Relaxed structures: Hg2ZnTe3

Biaxial strain was applied to Hg2ZnTe3 in the (100) plane. Positive strain is tensile. Indices refer to the conventional cell of the ordered crystal (C2). The atoms and the rest of the lattice relaxed, so that the only stress is the imposed one.

Hg2ZnTe3 (C2), -2% biaxial strain in the (100) plane, relaxed in PBEsol:
{"group": "C2", "cell": {"a": 7.563, "b": 4.48, "c": 9.839, "beta": 91.58}, "sites": [["Hg", "4c", 0.1781, 0.1876, 0.1703], ["Te", "2a", 0, 0.5715, 0], ["Te", "4c", 0.2378, 0.2435, 0.6507], ["Zn", "2b", 0, 0.5663, 0.5]]}

Hg2ZnTe3 (C2), -1% biaxial strain in the (100) plane, relaxed in PBEsol:
{"group": "C2", "cell": {"a": 7.499, "b": 4.526, "c": 9.94, "beta": 92.04}, "sites": [["Hg", "4c", 0.1768, 0.1855, 0.171], ["Te", "2a", 0, 0.5664, 0], ["Te", "4c", 0.2386, 0.2471, 0.6504], ["Zn", "2b", 0, 0.5683, 0.5]]}

Hg2ZnTe3 (C2), +1% biaxial strain in the (100) plane, relaxed in PBEsol:
{"group": "C2", "cell": {"a": 7.379, "b": 4.617, "c": 10.141, "beta": 92.95}, "sites": [["Hg", "4c", 0.1718, 0.1785, 0.1717], ["Te", "2a", 0, 0.5556, 0], ["Te", "4c", 0.2396, 0.2556, 0.6495], ["Zn", "2b", 0, 0.5763, 0.5]]}

Hg2ZnTe3 (C2), +2% biaxial strain in the (100) plane, relaxed in PBEsol:
{"group": "C2", "cell": {"a": 7.322, "b": 4.663, "c": 10.242, "beta": 93.42}, "sites": [["Hg", "4c", 0.1685, 0.174, 0.1719], ["Te", "2a", 0, 0.5496, 0], ["Te", "4c", 0.24, 0.2605, 0.6488], ["Zn", "2b", 0, 0.5815, 0.5]]}

Hg2ZnTe3 (C2), +2% biaxial strain in the (100) plane, other dimensions held, relaxed in PBEsol:
{"group": "C2", "cell": {"a": 7.438, "b": 4.663, "c": 10.241, "beta": 92.53}, "sites": [["Hg", "4c", 0.1691, 0.1744, 0.1716], ["Te", "2a", 0, 0.5455, 0], ["Te", "4c", 0.2404, 0.2629, 0.6486], ["Zn", "2b", 0, 0.5799, 0.5]]}
